Relaxed structures: BaSrO4

In BaSrO4, a fraction x of the Sr atoms was replaced by Ca. Every composition used one cell of 12 atoms with 2 of these sites, and the atoms and the lattice relaxed.

BaSrO4 (Cmmm), relaxed in WC (SIESTA):
{"group": "Cmmm", "cell": {"a": 5.176, "b": 6.705, "c": 5.175}, "sites": [["Ba", "2c", 0, 0.5, 0.5], ["O", "4i", 0, 0.3879, 0], ["O", "4j", 0, 0.1112, 0.5], ["Sr", "2a", 0, 0, 0]]}

Ba2SrCaO8 (Immm), unstable to distortion according to a learned potential, relaxed in PBEsol (our DFT code):
{"group": "Immm", "cell": {"a": 5.111, "b": 6.675, "c": 10.243}, "sites": [["Ba", "4j", 0, 0.5, 0.2504], ["Ca", "2a", 0, 0, 0], ["O", "4g", 0, 0.3888, 0], ["O", "4h", 0, 0.389, 0.5], ["O", "8l", 0, 0.1101, 0.2328], ["Sr", "2c", 0, 0, 0.5]]}

Ba2SrCaO8 (Immm), unstable to distortion according to a learned potential, relaxed in WC (SIESTA):
{"group": "Immm", "cell": {"a": 5.115, "b": 6.696, "c": 10.249}, "sites": [["Ba", "4j", 0, 0.5, 0.2504], ["Ca", "2a", 0, 0, 0], ["O", "4g", 0, 0.3873, 0], ["O", "4h", 0, 0.3877, 0.5], ["O", "8l", 0, 0.1113, 0.2334], ["Sr", "2c", 0, 0, 0.5]]}

BaCaO4 (Cmmm), relaxed in r2SCAN (our DFT code):
{"group": "Cmmm", "cell": {"a": 5.103, "b": 6.727, "c": 5.099}, "sites": [["Ba", "2c", 0, 0.5, 0.5], ["Ca", "2a", 0, 0, 0], ["O", "4i", 0, 0.3885, 0], ["O", "4j", 0, 0.1097, 0.5]]}

BaCaO4 (Cmmm), relaxed in PBEsol (our DFT code):
{"group": "Cmmm", "cell": {"a": 5.064, "b": 6.652, "c": 5.061}, "sites": [["Ba", "2c", 0, 0.5, 0.5], ["Ca", "2a", 0, 0, 0], ["O", "4i", 0, 0.3882, 0], ["O", "4j", 0, 0.1103, 0.5]]}

BaCaO4 (Cmmm), relaxed in WC (SIESTA):
{"group": "Cmmm", "cell": {"a": 5.071, "b": 6.674, "c": 5.067}, "sites": [["Ba", "2c", 0, 0.5, 0.5], ["Ca", "2a", 0, 0, 0], ["O", "4i", 0, 0.3868, 0], ["O", "4j", 0, 0.1115, 0.5]]}
